Relaxed structures: Na3OCl

Biaxial strain was applied to Na3OCl in the (001) plane. Positive strain is tensile. The atoms and the rest of the lattice relaxed, so that the only stress is the imposed one.

Na3OCl (Pm-3m), relaxed in r2SCAN (VASP):
{"group": "Pm-3m", "cell": {"a": 4.458}, "sites": [["Cl", "1b", 0.5, 0.5, 0.5], ["Na", "3d", 0, 0, 0.5], ["O", "1a", 0, 0, 0]]}

Na3OCl (Pm-3m), relaxed in optB86b-vdW (VASP):
{"group": "Pm-3m", "cell": {"a": 4.489}, "sites": [["Cl", "1b", 0.5, 0.5, 0.5], ["Na", "3d", 0, 0, 0.5], ["O", "1a", 0, 0, 0]]}

Na3OCl (Pm-3m), +0.5% biaxial strain in the (001) plane, relaxed in r2SCAN (VASP):
{"group": "P4/mmm", "cell": {"a": 4.48, "c": 4.45}, "sites": [["Cl", "1d", 0.5, 0.5, 0.5], ["Na", "1b", 0, 0, 0.5], ["Na", "2f", 0, 0.5, 0], ["O", "1a", 0, 0, 0]]}

Na3OCl (Pm-3m), +0.5% biaxial strain in the (001) plane, relaxed in PBEsol (GPAW):
{"group": "P4/mmm", "cell": {"a": 4.508, "c": 4.477}, "sites": [["Cl", "1d", 0.5, 0.5, 0.5], ["Na", "1b", 0, 0, 0.5], ["Na", "2f", 0, 0.5, 0], ["O", "1a", 0, 0, 0]]}

Na3OCl (Pm-3m), +0.5% biaxial strain in the (001) plane, relaxed in optB86b-vdW (VASP):
{"group": "P4/mmm", "cell": {"a": 4.512, "c": 4.481}, "sites": [["Cl", "1d", 0.5, 0.5, 0.5], ["Na", "1b", 0, 0, 0.5], ["Na", "2f", 0, 0.5, 0], ["O", "1a", 0, 0, 0]]}

Na3OCl (Pm-3m), +1% biaxial strain in the (001) plane, relaxed in r2SCAN (VASP):
{"group": "P4/mmm", "cell": {"a": 4.502, "c": 4.443}, "sites": [["Cl", "1d", 0.5, 0.5, 0.5], ["Na", "1b", 0, 0, 0.5], ["Na", "2f", 0, 0.5, 0], ["O", "1a", 0, 0, 0]]}

Na3OCl (Pm-3m), +1% biaxial strain in the (001) plane, relaxed in PBEsol (GPAW):
{"group": "P4/mmm", "cell": {"a": 4.531, "c": 4.469}, "sites": [["Cl", "1d", 0.5, 0.5, 0.5], ["Na", "1b", 0, 0, 0.5], ["Na", "2f", 0, 0.5, 0], ["O", "1a", 0, 0, 0]]}

Na3OCl (Pm-3m), +1% biaxial strain in the (001) plane, relaxed in optB86b-vdW (VASP):
{"group": "P4/mmm", "cell": {"a": 4.534, "c": 4.473}, "sites": [["Cl", "1d", 0.5, 0.5, 0.5], ["Na", "1b", 0, 0, 0.5], ["Na", "2f", 0, 0.5, 0], ["O", "1a", 0, 0, 0]]}

Na3OCl (Pm-3m), +1.5% biaxial strain in the (001) plane, relaxed in r2SCAN (VASP):
{"group": "P4/mmm", "cell": {"a": 4.525, "c": 4.436}, "sites": [["Cl", "1d", 0.5, 0.5, 0.5], ["Na", "1b", 0, 0, 0.5], ["Na", "2f", 0, 0.5, 0], ["O", "1a", 0, 0, 0]]}

Na3OCl (Pm-3m), +1.5% biaxial strain in the (001) plane, relaxed in PBEsol (GPAW):
{"group": "P4/mmm", "cell": {"a": 4.553, "c": 4.462}, "sites": [["Cl", "1d", 0.5, 0.5, 0.5], ["Na", "1b", 0, 0, 0.5], ["Na", "2f", 0, 0.5, 0], ["O", "1a", 0, 0, 0]]}

Na3OCl (Pm-3m), +1.5% biaxial strain in the (001) plane, relaxed in optB86b-vdW (VASP):
{"group": "P4/mmm", "cell": {"a": 4.557, "c": 4.466}, "sites": [["Cl", "1d", 0.5, 0.5, 0.5], ["Na", "1b", 0, 0, 0.5], ["Na", "2f", 0, 0.5, 0], ["O", "1a", 0, 0, 0]]}

Na3OCl (Pm-3m), +1.5% biaxial strain in the (001) plane, other dimensions held, relaxed in r2SCAN (VASP):
{"group": "P4/mmm", "cell": {"a": 4.525, "c": 4.458}, "sites": [["Cl", "1d", 0.5, 0.5, 0.5], ["Na", "1b", 0, 0, 0.5], ["Na", "2f", 0, 0.5, 0], ["O", "1a", 0, 0, 0]]}

Na3OCl (Pm-3m), +1.5% biaxial strain in the (001) plane, other dimensions held, relaxed in PBEsol (GPAW):
{"group": "P4/mmm", "cell": {"a": 4.553, "c": 4.486}, "sites": [["Cl", "1d", 0.5, 0.5, 0.5], ["Na", "1b", 0, 0, 0.5], ["Na", "2f", 0, 0.5, 0], ["O", "1a", 0, 0, 0]]}

Na3OCl (Pm-3m), +1.5% biaxial strain in the (001) plane, other dimensions held, relaxed in optB86b-vdW (VASP):
{"group": "P4/mmm", "cell": {"a": 4.557, "c": 4.489}, "sites": [["Cl", "1d", 0.5, 0.5, 0.5], ["Na", "1b", 0, 0, 0.5], ["Na", "2f", 0, 0.5, 0], ["O", "1a", 0, 0, 0]]}
